Relaxed structures: BaPbTi2O6

In BaPbTi2O6, every Ba atom was replaced by Ca or Sr. Each began in the structure of BaPbTi2O6, and the atoms and the lattice relaxed within its symmetry.

SrPbTi2O6 (Pmm2), held on the lattice of BaPbTi2O6, relaxed in PBEsol (GPAW):
{"group": "Pmm2", "cell": {"a": 3.935, "b": 7.856, "c": 4.09}, "sites": [["O", "1a", 0, 0, 0.0306], ["O", "1b", 0, 0.5, 0.0474], ["O", "2g", 0, 0.2617, 0.5431], ["O", "2h", 0.5, 0.2527, 0.0396], ["Pb", "1c", 0.5, 0, 0.6626], ["Sr", "1d", 0.5, 0.5, 0.6058], ["Ti", "2g", 0, 0.2536, 0.104]]}
